Crystal record: AuP3O8 (C2/m)

AuP3O8 was modelled from AgP3O8 (C2/m) by replacing Ag by Au.

We optimised the atoms and lattice with plane-wave r2SCAN in VASP, keeping the symmetry. For comparison we relaxed it with the hybrid HSE06 (VASP) and PBEsol (VASP).

Computing times, on virtual CPUs of a shared Intel Xeon server
Method | k-points | One run
r2SCAN (VASP) | 6×6×3 | 4.5 min on 1 CPU
PBEsol (VASP) | 6×6×3 | 1.7 min on 1 CPU
SCAN+rVV10 (VASP) | 6×6×3 | 3.2 min on 2 CPUs
TPSS (VASP) | 6×6×3 | 3.6 min on 2 CPUs
HSE06 (VASP) | 3×3×2 | 8.4 min on 2 CPUs
DD-r2SCANH (VASP) | 4×4×2 | 3.5 min on 12 CPUs
One run is the wall time to compute the 12-atom cell from scratch, at fixed geometry with those k-points, plus any analysis of its bands, orbitals and charges, which differs between methods. One run of DD-r2SCANH (VASP) leaves out the run for its permittivity. Semilocal runs correct the energies, forces and stresses of HSE06 (VASP) for a coarse k-mesh, and a single run's time leaves them out.

A machine-learned potential finds that this structure, once disturbed, distorts and gains at least 19 meV per atom. Relaxed with PBEsol (GPAW) in place of PBEsol (VASP), this cell has a mean distance from the Ag site to its 2 nearest neighbours of 2.02 Å in place of 1.99 Å, so its geometry is uncertain. The formation energy's elemental references include orthorhombic P. Optical values are for the mean permittivity over polarisations, from direct transitions, broadened by 0.1 eV or more, and lack excitons, local fields and phonons. They have a k-mesh of their own (12×12×6), which can leave them a few per cent off. For HSE06 they come from its own bands, often on a coarser mesh. The onset of absorption is not the band gap. In tests on known crystals, it was typically 23% too low in PBEsol and 8% too low in r2SCAN, but 9% too high with the hybrid HSE06. The HSE06 k-mesh is coarse, which can put its gap about 0.1 eV off.

The crystal is monoclinic (C2/m). Its primitive cell in POSCAR format:
AuP3O8
1.0
3.8303 -2.4138 0.3746
3.8303 2.4138 0.3746
0.5818 0 8.3306
O P Au
8 3 1
Direct
0.2036 0.2036 0.543
0.7964 0.7964 0.457
0.2321 0.2321 0.8475
0.7679 0.7679 0.1525
0.8141 0.3019 0.3553
0.1859 0.6981 0.6447
0.6981 0.1859 0.6447
0.3019 0.8141 0.3553
0 0 0.5
0.3196 0.3196 0.6765
0.6804 0.6804 0.3235
0 0 0

Method | Band gap (eV) | Formation energy (eV/atom) | Volume per atom (Å³) | Onset of strong absorption (10 per μm), in eV
r2SCAN | 3.51 | −1.870 | 12.75 | 5.95
HSE06 | 4.83 | −1.846 | 13.47 | 6.95
PBEsol | 2.97 | −1.777 | 13.01 | n/a

In r2SCAN the gap is indirect; the valence edge is mainly Au d. The hybrid DD-r2SCANH in the program VASP disagrees on the band gap, giving 6.42 eV. Local-orbital LDA in the program SIESTA disagrees on the volume per atom, giving 11.71 Å³. The machine-learned potential MACE-MPA-0 has no result, as it relaxes the crystal to another structure.

At 0 K, PBEsol finds it unstable, with imaginary vibration at the zone centre (down to 95i cm⁻¹).